Sc5RuPd4 (P4/mmm)

The starting structure is a calculated one from the Alexandria database (agm003639493).

Method
The geometry is from r2SCAN (our DFT code, 500 eV cutoff) under symmetry constraints. Values from the hybrid HSE06 (our DFT code) and PBEsol (our DFT code) follow a separate relaxation.

Computing times, on virtual CPUs of a shared AMD EPYC server
Method | k-points | One run
r2SCAN (our DFT code) | 10×10×2 | 52 s on 1 CPU
r2SCAN (VASP) | 10×10×2 | not given
PBEsol (our DFT code) | 10×10×2 | 38 s on 1 CPU
r2SCAN+SOC (VASP) | 10×10×2 | not given
r2SCAN+rVV10 (our DFT code) | 10×10×2 | 36 s on 1 CPU
MS0 (VASP) | 10×10×2 | not given
HISS (our DFT code) | 10×10×2 | 37 s on 8 CPUs
HSE06 (our DFT code) | 10×10×2 | 39 s on 8 CPUs
PBEsol+DMFT (w2dynamics) | 10×10×2 | not given
One run is the wall time to compute the 10-atom cell from scratch, at fixed geometry with those k-points, plus any analysis of its bands, orbitals and charges, which differs between methods. DMFT's k-points and times are for primitive cells, which can have fewer atoms, and one run covers its bands and all the iterations of its loop.

HSE06 tends to make a metal's bands too wide and its moments too large, so a GGA is often nearer to measurement. The density of states is a broadened average over interpolated bands, and can be 20% or more from the value at the Fermi level itself.

Structure
data_Sc5RuPd4
_symmetry_space_group_name_H-M 'P4/mmm'
_symmetry_Int_Tables_number 123
_cell_length_a 3.261
_cell_length_b 3.261
_cell_length_c 16.471
_cell_angle_alpha 90
_cell_angle_beta 90
_cell_angle_gamma 90
loop_
_atom_site_label
_atom_site_fract_x
_atom_site_fract_y
_atom_site_fract_z
Sc1 0 0 0
Sc2 0 0 0.2027
Sc3 0 0 0.4072
Ru1 0.5 0.5 0.5
Pd1 0.5 0.5 0.1026
Pd2 0.5 0.5 0.3025

Properties
Property | Method and value
Formation energy (eV/atom) | r2SCAN gives −0.901, HSE06 gives −1.027, PBEsol gives −0.853
Volume per atom (Å³) | r2SCAN gives 17.52, HSE06 gives 17.61, PBEsol gives 17.08
Bulk modulus (GPa) | r2SCAN gives 127, HSE06 gives 123, PBEsol gives 131
Density of states at E_F (states/eV per atom) | r2SCAN gives 0.48, HSE06 gives 0.41, PBEsol gives 0.52
Shear modulus (GPa) | r2SCAN gives 49, PBEsol gives 50
Debye temperature from elasticity (K) | r2SCAN gives 337, PBEsol gives 340

It has no band gap in r2SCAN. It has none in HISS or HSE06 either. The machine-learned potential SevenNet-l3i5 disagrees on the shear modulus, giving 26 GPa. Dynamical mean-field theory (PBEsol+DMFT in w2dynamics; U = 5.1 eV and J = 0.7 eV on Pd d; U = 4.7 eV and J = 0.62 eV on Ru d) describes the paramagnet at 600 K. Such results depend on U and J. The paramagnet is a Fermi liquid. It has a mass enhancement of 1.0 and no large unscreened d moment.

Stability
At 0 K, PBEsol finds no imaginary vibration at the zone centre, though the machine-learned potential SevenNet-l3i5 finds it unstable, with imaginary vibration in a supercell of 40 atoms (down to 31i cm⁻¹).